Crystal record: Hf2Nb2CrN5 (R3m)

The starting structure is that of NbN (Fm-3m), with 2/5 of the Nb replaced by Hf and 1/5 of the Nb replaced by Cr in one ordered arrangement.

Method
The geometry is from PBEsol (VASP, 520 eV cutoff) under symmetry constraints. Values from the machine-learned potential SevenNet-0 follow a separate relaxation.

Computing times, on virtual CPUs of a shared server
Method | k-points | One run
PBEsol (VASP) | 12×12×12 | 4.8 min on 16 CPUs
SevenNet-0 | n/a | under 1 s on 1 CPU
One run is the wall time to compute the 10-atom cell from scratch, at fixed geometry with those k-points, plus any analysis of its bands, orbitals and charges, which differs between methods.

The density of states is a broadened average over interpolated bands, and can be 20% or more from the value at the Fermi level itself. The spins were started parallel, and another order may lie lower.

Structure
The crystal is trigonal (R3m). Its primitive cell in extended XYZ format, in Å:
10
Lattice="-1.555 -2.6933 0 3.11 0 0 0 1.7956 12.4247" pbc="T T T"
N 1.555 -0.898 12.391
N 1.555 0.898 9.836
N 0 0 7.27
N 1.555 -0.898 5.132
N 0 -1.796 2.609
Cr 1.555 0.898 6.257
Nb 1.555 -0.898 8.562
Nb 1.555 -0.898 1.294
Hf 0 0 11.121
Hf 0 0 3.863

Properties
Formation energy (eV/atom): PBEsol gives −1.395, SevenNet-0 gives −1.172
Spin moment per atom (μB): PBEsol gives 0.20
Volume per atom (Å³): PBEsol gives 10.41, SevenNet-0 gives 10.93
Bulk modulus (GPa): SevenNet-0 gives 249
Density of states at E_F (states/eV per atom): PBEsol gives 0.33

It has no band gap in PBEsol, and the states at the Fermi level are mainly Nb d and Cr d.

Stability
At 0 K, SevenNet-0 finds it unstable, with imaginary vibration in a supercell of 40 atoms (down to 119i cm⁻¹).